Crystal record: LiAgTe (P4/nmm)

This crystal was built from LiAgS (Pmmn; itself made from AgCuSe by substitution) by replacing S by Te.

Method
The geometry is from PBEsol (VASP, 520 eV cutoff) under symmetry constraints. Values from the machine-learned potential MACE-MPA-0 follow a separate relaxation.

Computing times, on virtual CPUs of a shared server
Method | k-points | One run
PBEsol (VASP) | 10×10×6 | 2.8 min on 1 CPU
HSE06+D3(BJ) (VASP) | 6×6×3 | 16 min on 12 CPUs
MACE-MPA-0 | n/a | under 1 s on 1 CPU
One run is the wall time to compute the 6-atom cell from scratch, at fixed geometry with those k-points, plus any analysis of its bands, orbitals and charges, which differs between methods.

A machine-learned potential finds that this structure, once disturbed, distorts and gains at least 14 meV per atom. The density of states is a broadened average over interpolated bands, and can be 20% or more from the value at the Fermi level itself.

Properties
Formation energy (eV/atom): PBEsol gives −0.446, MACE-MPA-0 gives −0.493
Volume per atom (Å³): PBEsol gives 20.14, MACE-MPA-0 gives 21.49
Bulk modulus (GPa): MACE-MPA-0 gives 43
Density of states within 0.4 eV of E_F (states/eV per atom): PBEsol gives 0.17

It has no band gap in PBEsol.

Stability
At 0 K, MACE-MPA-0 finds no imaginary vibration in a supercell of 48 atoms.

Structure
The crystal is tetragonal (P4/nmm). Its primitive cell in POSCAR format:
LiAgTe
1.0
4.2083 0 0
0 4.2083 0
0 0 6.8238
Li Te Ag
2 2 2
Direct
0.5 0 0
0 0.5 0
0 0 0.2704
0.5 0.5 0.7296
0 0 0.6952
0.5 0.5 0.3048